Relaxed structures: Li3Au

In Li3Au, every Au atom was replaced by Zn or Ag. Each began in the structure of Li3Au, and the atoms and the lattice relaxed within its symmetry.

Li3Zn (Fm-3m), held on the lattice of Li3Au, relaxed in PBEsol (VASP) (doubtful):
{"group": "Fm-3m", "cell": {"a": 6.21}, "sites": [["Li", "4b", 0, 0, 0.5], ["Li", "8c", 0.25, 0.25, 0.25], ["Zn", "4a", 0, 0, 0]]}
